Relaxed structures: InAl3N3Sb

In InAl3N3Sb, every In atom was replaced by Ga or As. Each began in the structure of InAl3N3Sb, and the atoms and the lattice relaxed within its symmetry.

InAl3N3Sb (Cm), relaxed in HISS:
{"group": "Cm", "cell": {"a": 12.5, "b": 3.083, "c": 8.686, "beta": 129.89}, "sites": [["Al", "2a", 0.0082, 0.5, 0.7656], ["Al", "2a", 0.236, 0.5, 0.5351], ["Al", "2a", 0.2375, 0, 0.8467], ["In", "2a", 0.4439, 0.5, 0.3727], ["N", "2a", 0.1888, 0, 0.5941], ["N", "2a", 0.1911, 0.5, 0.8948], ["N", "2a", 0.4162, 0.5, 0.626], ["Sb", "2a", 0.0383, 0.5, 0.125]]}

GaAl3N3Sb (Cm), unstable to distortion according to a learned potential, relaxed in r2SCAN:
{"group": "Cm", "cell": {"a": 12.061, "b": 3.158, "c": 8.078, "beta": 124.59}, "sites": [["Al", "2a", 0.2357, 0, 0.8586], ["Al", "2a", 0.2366, 0.5, 0.5192], ["Al", "2a", 0.4985, 0, 0.7547], ["Ga", "2a", 0.483, 0.5, 0.4114], ["N", "2a", 0.1781, 0.5, 0.8916], ["N", "2a", 0.1947, 0, 0.5938], ["N", "2a", 0.4178, 0.5, 0.6057], ["Sb", "2a", 0.0156, 0.5, 0.125]]}

GaAl3N3Sb (Cm), unstable to distortion according to a learned potential, relaxed in PBEsol:
{"group": "Cm", "cell": {"a": 11.997, "b": 3.165, "c": 7.983, "beta": 124.29}, "sites": [["Al", "2a", 0.0027, 0.5, 0.2481], ["Al", "2a", 0.2633, 0, 0.4809], ["Al", "2a", 0.2638, 0.5, 0.1366], ["Ga", "2a", 0.0182, 0, 0.5944], ["N", "2a", 0.0823, 0, 0.3998], ["N", "2a", 0.3046, 0.5, 0.4043], ["N", "2a", 0.3211, 0, 0.0999], ["Sb", "2a", 0.4841, 0, 0.876]]}

GaAl3N3Sb (Cm), unstable to distortion according to a learned potential, relaxed in HSE06:
{"group": "Cm", "cell": {"a": 11.857, "b": 3.209, "c": 7.901, "beta": 123.03}, "sites": [["Al", "2a", 0.0053, 0.5, 0.2526], ["Al", "2a", 0.2618, 0, 0.4812], ["Al", "2a", 0.2669, 0.5, 0.1385], ["Ga", "2a", 0.0102, 0, 0.5891], ["N", "2a", 0.0806, 0, 0.4018], ["N", "2a", 0.2996, 0.5, 0.4026], ["N", "2a", 0.3258, 0, 0.1092], ["Sb", "2a", 0.4898, 0, 0.865]]}

GaAl3N3Sb (Cm), unstable to distortion according to a learned potential, relaxed in HISS:
{"group": "Cm", "cell": {"a": 11.751, "b": 3.201, "c": 7.866, "beta": 122.6}, "sites": [["Al", "2a", 0.2324, 0, 0.8603], ["Al", "2a", 0.2385, 0.5, 0.5182], ["Al", "2a", 0.4943, 0, 0.7469], ["Ga", "2a", 0.4913, 0.5, 0.4131], ["N", "2a", 0.1731, 0.5, 0.8874], ["N", "2a", 0.2008, 0, 0.5969], ["N", "2a", 0.4204, 0.5, 0.5987], ["Sb", "2a", 0.0092, 0.5, 0.1385]]}

AsAl3N3Sb (Cm), unstable to distortion according to a learned potential, relaxed in PBEsol:
{"group": "Cm", "cell": {"a": 12.714, "b": 3.093, "c": 8.828, "beta": 119.73}, "sites": [["Al", "2a", 0.0157, 0.5, 0.2696], ["Al", "2a", 0.1849, 0, 0.6133], ["Al", "2a", 0.2995, 0.5, 0.9602], ["As", "2a", 0.3248, 0.5, 0.3275], ["N", "2a", 0.1345, 0.5, 0.4952], ["N", "2a", 0.2786, 0, 0.8466], ["N", "2a", 0.4159, 0.5, 0.2013], ["Sb", "2a", 0.1061, 0.5, 0.0462]]}

AsAl3N3Sb (Cm), unstable to distortion according to a learned potential, relaxed in HSE06:
{"group": "Cm", "cell": {"a": 12.95, "b": 3.084, "c": 9.002, "beta": 121.45}, "sites": [["Al", "2a", 0.0172, 0.5, 0.2668], ["Al", "2a", 0.1804, 0, 0.6124], ["Al", "2a", 0.2945, 0.5, 0.9575], ["As", "2a", 0.3379, 0.5, 0.3311], ["N", "2a", 0.1329, 0.5, 0.4944], ["N", "2a", 0.2706, 0, 0.8453], ["N", "2a", 0.4162, 0.5, 0.1971], ["Sb", "2a", 0.1104, 0.5, 0.0556]]}

AsAl3N3Sb (Cm), unstable to distortion according to a learned potential, relaxed in HISS:
{"group": "Cm", "cell": {"a": 12.915, "b": 3.072, "c": 8.955, "beta": 121.46}, "sites": [["Al", "2a", 0.0167, 0.5, 0.267], ["Al", "2a", 0.1805, 0, 0.6121], ["Al", "2a", 0.2957, 0.5, 0.9569], ["As", "2a", 0.3374, 0.5, 0.3303], ["N", "2a", 0.1324, 0.5, 0.4944], ["N", "2a", 0.2709, 0, 0.8452], ["N", "2a", 0.4158, 0.5, 0.1975], ["Sb", "2a", 0.1107, 0.5, 0.0566]]}

AsAl3N3Sb (Cm), held on the lattice of InAl3N3Sb, relaxed in r2SCAN:
{"group": "Cm", "cell": {"a": 12.725, "b": 3.091, "c": 8.819, "beta": 131.76}, "sites": [["Al", "2a", 0.2482, 0.5, 0.137], ["Al", "2a", 0.2796, 0, 0.4894], ["Al", "2a", 0.4844, 0, 0.2213], ["As", "2a", 0.0394, 0, 0.5734], ["N", "2a", 0.0867, 0, 0.3825], ["N", "2a", 0.3075, 0, 0.1158], ["N", "2a", 0.3267, 0.5, 0.4204], ["Sb", "2a", 0.4674, 0, 0.9003]]}

AsAl3N3Sb (Cm), held on the lattice of InAl3N3Sb, relaxed in PBEsol:
{"group": "Cm", "cell": {"a": 12.642, "b": 3.103, "c": 8.621, "beta": 131.9}, "sites": [["Al", "2a", 0.2477, 0.5, 0.13], ["Al", "2a", 0.2774, 0, 0.4868], ["Al", "2a", 0.4863, 0, 0.2255], ["As", "2a", 0.0409, 0, 0.5873], ["N", "2a", 0.0876, 0, 0.3899], ["N", "2a", 0.3038, 0, 0.1014], ["N", "2a", 0.3266, 0.5, 0.4186], ["Sb", "2a", 0.4697, 0, 0.9006]]}

AsAl3N3Sb (Cm), held on the lattice of InAl3N3Sb, relaxed in HSE06:
{"group": "Cm", "cell": {"a": 12.598, "b": 3.096, "c": 8.675, "beta": 130.46}, "sites": [["Al", "2a", 0.2488, 0.5, 0.135], ["Al", "2a", 0.2788, 0, 0.4926], ["Al", "2a", 0.4851, 0, 0.2189], ["As", "2a", 0.0339, 0, 0.5691], ["N", "2a", 0.085, 0, 0.3858], ["N", "2a", 0.3099, 0, 0.117], ["N", "2a", 0.3268, 0.5, 0.4211], ["Sb", "2a", 0.4716, 0, 0.9007]]}

AsAl3N3Sb (Cm), held on the lattice of InAl3N3Sb, relaxed in HISS:
{"group": "Cm", "cell": {"a": 12.501, "b": 3.084, "c": 8.682, "beta": 129.88}, "sites": [["Al", "2a", 0.0153, 0.5, 0.7827], ["Al", "2a", 0.2208, 0.5, 0.5069], ["Al", "2a", 0.2511, 0, 0.8638], ["As", "2a", 0.4669, 0.5, 0.4352], ["N", "2a", 0.1722, 0, 0.5776], ["N", "2a", 0.1886, 0.5, 0.8778], ["N", "2a", 0.4161, 0.5, 0.6159], ["Sb", "2a", 0.029, 0.5, 0.1001]]}
